Relaxed structures: SnSi4C5

The amount of P in SnSi4C5 was varied, by putting it in place of one Si atom (site 1 of 4) in cells of 40 and 10 atoms. In each cell the atoms and the lattice relaxed.

P substituting for Si (site 1 of 4) in SnSi4C5 (R3m), 6.25% P, relaxed in r2SCAN (VASP):
{"group": "R3m", "cell": {"a": 6.35, "c": 39.092}, "sites": [["C", "3a", 0, 0, 0.1364], ["C", "3a", 0, 0, 0.4072], ["C", "3a", 0, 0, 0.597], ["C", "3a", 0, 0, 0.8682], ["C", "3a", 0, 0, 0.9939], ["C", "9b", 0, 0.5, 0.8666], ["C", "9b", 0.0002, 0.5001, 0.407], ["C", "9b", 0.0007, 0.5004, 0.9936], ["C", "9b", 0.007, 0.5035, 0.5966], ["C", "9b", 0.1674, 0.3348, 0.47], ["P", "3a", 0, 0, 0.9144], ["Si", "3a", 0, 0, 0.1844], ["Si", "3a", 0, 0, 0.4545], ["Si", "3a", 0, 0, 0.6454], ["Si", "9b", 0.0004, 0.5002, 0.6456], ["Si", "9b", 0.0027, 0.5013, 0.1847], ["Si", "9b", 0.1667, 0.3335, 0.7876], ["Si", "9b", 0.1685, 0.3371, 0.2476], ["Sn", "3a", 0, 0, 0.0503], ["Sn", "9b", 0.0002, 0.5001, 0.0502]]}

P substituting for Si (site 1 of 4) in SnSi4C5 (R3m), 6.25% P, relaxed in PBEsol (VASP):
{"group": "R3m", "cell": {"a": 6.347, "c": 39.06}, "sites": [["C", "3a", 0, 0, 0.006], ["C", "3a", 0, 0, 0.1318], ["C", "3a", 0, 0, 0.4029], ["C", "3a", 0, 0, 0.5929], ["C", "3a", 0, 0, 0.8637], ["C", "9b", 0.0016, 0.5008, 0.8634], ["C", "9b", 0.1668, 0.3335, 0.4667], ["C", "9b", 0.1668, 0.3336, 0.9264], ["C", "9b", 0.167, 0.3341, 0.3397], ["C", "9b", 0.1706, 0.3411, 0.7367], ["P", "3a", 0, 0, 0.0855], ["Si", "3a", 0, 0, 0.3545], ["Si", "3a", 0, 0, 0.5454], ["Si", "3a", 0, 0, 0.8156], ["Si", "9b", 0.0001, 0.5001, 0.5457], ["Si", "9b", 0.0037, 0.5018, 0.0856], ["Si", "9b", 0.1669, 0.3339, 0.6877], ["Si", "9b", 0.1679, 0.3358, 0.1486], ["Sn", "3a", 0, 0, 0.9498], ["Sn", "9b", 0.1668, 0.3336, 0.2833]]}

P substituting for Si (site 1 of 4) in SnSi4C5 (R3m), 25% P, relaxed in r2SCAN (VASP):
10
Lattice="-2.762 0 1.5946 2.762 0 1.5946 0.9207 12.8626 -1.5946" pbc="T T T"
C 0 0.287 0
P 0 3.315 0
C 0 5.094 0
Si 1.841 8.171 0
C 1.841 10.017 0
Si -0.921 0.839 1.595
C -0.921 2.762 1.595
Si 0.921 5.689 1.595
C 0.921 7.561 1.595
Sn 0.921 10.931 1.595

P substituting for Si (site 1 of 4) in SnSi4C5 (R3m), 25% P, relaxed in PBEsol (VASP):
10
Lattice="-2.7596 0 1.5933 2.7596 0 1.5933 0.9199 12.8437 -1.5933" pbc="T T T"
C 0 0.287 0
P 0 3.303 0
C 0 5.085 0
Si 1.84 8.157 0
C 1.84 10.008 0
Si -0.92 0.836 1.593
C -0.92 2.759 1.593
Si 0.92 5.676 1.593
C 0.92 7.551 1.593
Sn 0.92 10.923 1.593
